Relaxed structures: Pt3In2

In Pt3In2, one In atom in 16 (site 2 of 3) was replaced by Ag, Hg or Tl. All runs used one cell of 40 atoms, in which the atoms and the lattice relaxed.

Ag substituting for In (site 2 of 3) in Pt3In2 (P63/mmc), 1 in 16, relaxed in r2SCAN:
{"group": "P-6m2", "cell": {"a": 5.6, "c": 27.743}, "sites": [["Ag", "1a", 0, 0, 0], ["In", "1b", 0, 0, 0.5], ["In", "1e", "2/3", "1/3", 0], ["In", "1f", "2/3", "1/3", 0.5], ["In", "2g", 0, 0, 0.1658], ["In", "2g", 0, 0, 0.3342], ["In", "2h", "1/3", "2/3", 0.0823], ["In", "2h", "1/3", "2/3", 0.2501], ["In", "2h", "1/3", "2/3", 0.4159], ["In", "2i", "2/3", "1/3", 0.25], ["Pt", "6n", 0.3352, 0.1676, 0.0811], ["Pt", "6n", 0.3355, 0.1678, 0.4205], ["Pt", "6n", 0.5007, 0.0014, 0.1708], ["Pt", "6n", 0.5011, 0.0022, 0.3297]]}

Ag substituting for In (site 2 of 3) in Pt3In2 (P63/mmc), 1 in 16, relaxed in PBEsol:
{"group": "P-6m2", "cell": {"a": 5.571, "c": 27.481}, "sites": [["Ag", "1a", 0, 0, 0], ["In", "1b", 0, 0, 0.5], ["In", "1e", "2/3", "1/3", 0], ["In", "1f", "2/3", "1/3", 0.5], ["In", "2g", 0, 0, 0.1674], ["In", "2g", 0, 0, 0.3325], ["In", "2h", "1/3", "2/3", 0.0802], ["In", "2h", "1/3", "2/3", 0.2499], ["In", "2h", "1/3", "2/3", 0.4173], ["In", "2i", "2/3", "1/3", 0.2497], ["Pt", "6n", 0.3341, 0.167, 0.0816], ["Pt", "6n", 0.3351, 0.1675, 0.4196], ["Pt", "6n", 0.5004, 0.0008, 0.1696], ["Pt", "6n", 0.5009, 0.0017, 0.3304]]}

Ag substituting for In (site 2 of 3) in Pt3In2 (P63/mmc), 1 in 16, relaxed in HSE06:
{"group": "P-6m2", "cell": {"a": 5.596, "c": 27.692}, "sites": [["Ag", "1a", 0, 0, 0], ["In", "1b", 0, 0, 0.5], ["In", "1e", "2/3", "1/3", 0], ["In", "1f", "2/3", "1/3", 0.5], ["In", "2g", 0, 0, 0.1661], ["In", "2g", 0, 0, 0.3341], ["In", "2h", "1/3", "2/3", 0.0822], ["In", "2h", "1/3", "2/3", 0.2503], ["In", "2h", "1/3", "2/3", 0.4162], ["In", "2i", "2/3", "1/3", 0.2501], ["Pt", "6n", 0.3355, 0.1677, 0.4203], ["Pt", "6n", 0.3359, 0.1679, 0.0817], ["Pt", "6n", 0.5006, 0.0013, 0.1709], ["Pt", "6n", 0.5011, 0.0021, 0.3301]]}

Hg substituting for In (site 2 of 3) in Pt3In2 (P63/mmc), 1 in 16, relaxed in r2SCAN:
{"group": "P-6m2", "cell": {"a": 5.607, "c": 27.756}, "sites": [["Hg", "1a", 0, 0, 0], ["In", "1b", 0, 0, 0.5], ["In", "1e", "2/3", "1/3", 0], ["In", "1f", "2/3", "1/3", 0.5], ["In", "2g", 0, 0, 0.1664], ["In", "2g", 0, 0, 0.3344], ["In", "2h", "1/3", "2/3", 0.0841], ["In", "2h", "1/3", "2/3", 0.2505], ["In", "2h", "1/3", "2/3", 0.416], ["In", "2i", "2/3", "1/3", 0.2504], ["Pt", "6n", 0.3355, 0.1677, 0.4206], ["Pt", "6n", 0.3363, 0.1682, 0.0814], ["Pt", "6n", 0.5009, 0.0017, 0.1712], ["Pt", "6n", 0.5011, 0.0022, 0.33]]}

Hg substituting for In (site 2 of 3) in Pt3In2 (P63/mmc), 1 in 16, relaxed in PBEsol:
{"group": "P-6m2", "cell": {"a": 5.577, "c": 27.517}, "sites": [["Hg", "1a", 0, 0, 0], ["In", "1b", 0, 0, 0.5], ["In", "1e", "2/3", "1/3", 0], ["In", "1f", "2/3", "1/3", 0.5], ["In", "2g", 0, 0, 0.1678], ["In", "2g", 0, 0, 0.3329], ["In", "2h", "1/3", "2/3", 0.0825], ["In", "2h", "1/3", "2/3", 0.2504], ["In", "2h", "1/3", "2/3", 0.4174], ["In", "2i", "2/3", "1/3", 0.2503], ["Pt", "6n", 0.3351, 0.1675, 0.4198], ["Pt", "6n", 0.3355, 0.1678, 0.082], ["Pt", "6n", 0.5006, 0.0013, 0.1703], ["Pt", "6n", 0.5009, 0.0018, 0.3307]]}

Hg substituting for In (site 2 of 3) in Pt3In2 (P63/mmc), 1 in 16, relaxed in HSE06:
{"group": "P-6m2", "cell": {"a": 5.602, "c": 27.691}, "sites": [["Hg", "1a", 0, 0, 0], ["In", "1b", 0, 0, 0.5], ["In", "1e", "2/3", "1/3", 0], ["In", "1f", "2/3", "1/3", 0.5], ["In", "2g", 0, 0, 0.1666], ["In", "2g", 0, 0, 0.3342], ["In", "2h", "1/3", "2/3", 0.0839], ["In", "2h", "1/3", "2/3", 0.2505], ["In", "2h", "1/3", "2/3", 0.4163], ["In", "2i", "2/3", "1/3", 0.2504], ["Pt", "6n", 0.3354, 0.1677, 0.4203], ["Pt", "6n", 0.3364, 0.1682, 0.0817], ["Pt", "6n", 0.5008, 0.0016, 0.171], ["Pt", "6n", 0.5011, 0.0022, 0.3303]]}

Tl substituting for In (site 2 of 3) in Pt3In2 (P63/mmc), 1 in 16, relaxed in r2SCAN:
{"group": "P-6m2", "cell": {"a": 5.613, "c": 27.744}, "sites": [["In", "1b", 0, 0, 0.5], ["In", "1e", "2/3", "1/3", 0], ["In", "1f", "2/3", "1/3", 0.5], ["In", "2g", 0, 0, 0.1668], ["In", "2g", 0, 0, 0.3345], ["In", "2h", "1/3", "2/3", 0.0854], ["In", "2h", "1/3", "2/3", 0.2507], ["In", "2h", "1/3", "2/3", 0.4163], ["In", "2i", "2/3", "1/3", 0.2508], ["Pt", "6n", 0.3354, 0.1677, 0.4206], ["Pt", "6n", 0.337, 0.1685, 0.0811], ["Pt", "6n", 0.5009, 0.0019, 0.3302], ["Pt", "6n", 0.501, 0.0021, 0.1713], ["Tl", "1a", 0, 0, 0]]}

Tl substituting for In (site 2 of 3) in Pt3In2 (P63/mmc), 1 in 16, relaxed in PBEsol:
{"group": "P-6m2", "cell": {"a": 5.584, "c": 27.516}, "sites": [["In", "1b", 0, 0, 0.5], ["In", "1e", "2/3", "1/3", 0], ["In", "1f", "2/3", "1/3", 0.5], ["In", "2g", 0, 0, 0.1682], ["In", "2g", 0, 0, 0.333], ["In", "2h", "1/3", "2/3", 0.0839], ["In", "2h", "1/3", "2/3", 0.2507], ["In", "2h", "1/3", "2/3", 0.4177], ["In", "2i", "2/3", "1/3", 0.2507], ["Pt", "6n", 0.335, 0.1675, 0.4197], ["Pt", "6n", 0.3363, 0.1682, 0.0818], ["Pt", "6n", 0.5007, 0.0015, 0.331], ["Pt", "6n", 0.5008, 0.0016, 0.1705], ["Tl", "1a", 0, 0, 0]]}

Tl substituting for In (site 2 of 3) in Pt3In2 (P63/mmc), 1 in 16, relaxed in HSE06:
{"group": "P-6m2", "cell": {"a": 5.609, "c": 27.667}, "sites": [["In", "1b", 0, 0, 0.5], ["In", "1e", "2/3", "1/3", 0], ["In", "1f", "2/3", "1/3", 0.5], ["In", "2g", 0, 0, 0.167], ["In", "2g", 0, 0, 0.3341], ["In", "2h", "1/3", "2/3", 0.0851], ["In", "2h", "1/3", "2/3", 0.2506], ["In", "2h", "1/3", "2/3", 0.4166], ["In", "2i", "2/3", "1/3", 0.2507], ["Pt", "6n", 0.3353, 0.1676, 0.4203], ["Pt", "6n", 0.3367, 0.1684, 0.0813], ["Pt", "6n", 0.5009, 0.0018, 0.3304], ["Pt", "6n", 0.501, 0.002, 0.171], ["Tl", "1a", 0, 0, 0]]}
